Crystal record: Ag2Pb2Fe3O6 (C2/m)

The starting structure is that of Ag5Pb2O6 (P-31m), with the Ag on one of its sites replaced by Fe.

Method
VASP relaxed the atoms and the lattice in PBE+U, with PBE PAW potentials (O, Fe_pv, Ag, Pb_d), a 520 eV cutoff, Gaussian smearing of 0.05 eV, U = 5.3 eV on Fe d and 4×4×2 k-points along the computed cell's own vectors. r2SCAN was run once at that geometry, with no U, from the same starting spins. The spins are collinear and spin–orbit coupling is left out, so no moment has an orbital part. An atom's moment is the part within a sphere round it, so the atoms' moments needn't add up to the cell's. In a test, such moments on V to Ni lay typically 0.2 to 0.4 μB from measured ordered moments. In a test, a search of spin orders like the one below ended with antiparallel spins for three in four known antiferromagnets, and with parallel ones for seven in eight ferromagnets.

Computing times, on virtual CPUs of a shared server
Method | k-points | Work | Runs | Total CPU time
PBE+U (VASP) | 4×4×2 | 1 cell of 26 atoms, relaxed | 11 | 22 h
r2SCAN (VASP) | 4×4×2 | 1 cell of 26 atoms, fixed geometry | 1 | 10 h
A total includes any relaxation, mostly from another method's geometry, and further runs for band edges, spin states, other properties or references, whose cells and meshes can differ.

A machine-learned potential finds that the relaxed structure, once disturbed, distorts and gains about 137 meV per atom or more. The relaxed crystal lies within 0.1 Å of the higher symmetry P-31m. In a test of crystals so near a higher symmetry, about one in twenty had stopped over 1 meV per atom short of its minimum. The PBE+U formation energy is against the pure elements, each relaxed by the same method but with no U on Fe. It includes the fitted corrections of Wang et al. (2021) that the Materials Project uses: −0.687 eV for each O and −2.256 eV for each Fe. In a test on known compounds, such values lay typically 0.05 eV per atom from measured enthalpies, and over 0.18 in one case of ten. It doesn't show whether the crystal is stable against other compounds.

Results
Net spin moment of the 26-atom cell: PBE+U gives 0.00 μB, r2SCAN gives 0.00 μB
Formation energy: PBE+U gives −0.927 eV/atom
Volume: PBE+U gives 16.89 Å³ per atom

In PBE+U the state given has antiparallel spins that cancel, and a gap at the computed k-points. Its spins started with sizes of 5 μB on Fe. The cell was doubled to hold this order. The crystal was first relaxed from a start with parallel spins, and two other patterns of signs were then tried at that geometry. The lower lay 41 meV per atom of Fe below the first state, so it was relaxed in its turn and is the one given. The first had parallel spins, with a net moment of 23.50 μB for this cell. An order that wasn't tried may lie lower. The relaxation kept the symmetry of the atoms and their starting spins. Any distortions of under 0.02 Å were then averaged out. The crystal started in the space group P-31m and ended in C2/m. That change may belong to this one state at 0 K, and need not be seen in a sample.

Structure
The crystal is monoclinic (C2/m). Its 26-atom cell in extended XYZ format, in Å:
26
Lattice="6.3199 0.0238 -0.0133 -3.1393 5.4851 -0.0133 -0.0269 -0.0465 12.6412" pbc="T T T"
O 2.033 3.521 1.599
O 1.134 1.965 4.695
O -2.023 3.51 4.703
O 4.051 0.003 4.703
O 5.191 1.976 1.591
O -0.884 5.483 1.591
O 2.019 3.498 7.919
O 1.121 1.942 11.016
O -2.037 3.486 11.023
O 4.038 -0.021 11.023
O 5.177 1.953 7.912
O -0.898 5.46 7.912
Fe -1.57 2.743 -0.007
Fe 3.16 0.012 -0.007
Fe 1.59 2.754 -0.013
Fe -1.583 2.719 6.314
Fe 3.147 -0.011 6.314
Fe 1.577 2.731 6.307
Ag 3.166 5.484 1.434
Ag 0.001 0.002 4.86
Ag 3.152 5.46 7.755
Ag -0.012 -0.021 11.18
Pb 3.171 1.826 3.147
Pb -0.004 3.659 3.147
Pb 3.157 1.803 9.468
Pb -0.017 3.636 9.468

Spin moments in μB, in the same order of atoms:
PBE+U: 0.03 −0.03 −0.01 −0.01 0.01 0.01 −0.03 0.03 0.01 0.01 −0.01 −0.01 3.59 3.59 −3.56 −3.59 −3.59 3.56 0.01 −0.01 −0.01 0.01 0.00 0.00 0.00 0.00
r2SCAN: −0.04 0.04 −0.09 −0.09 0.09 0.09 0.04 −0.04 0.09 0.09 −0.09 −0.09 3.39 3.39 −3.29 −3.39 −3.39 3.29 0.01 −0.01 −0.01 0.01 0.00 0.00 0.00 0.00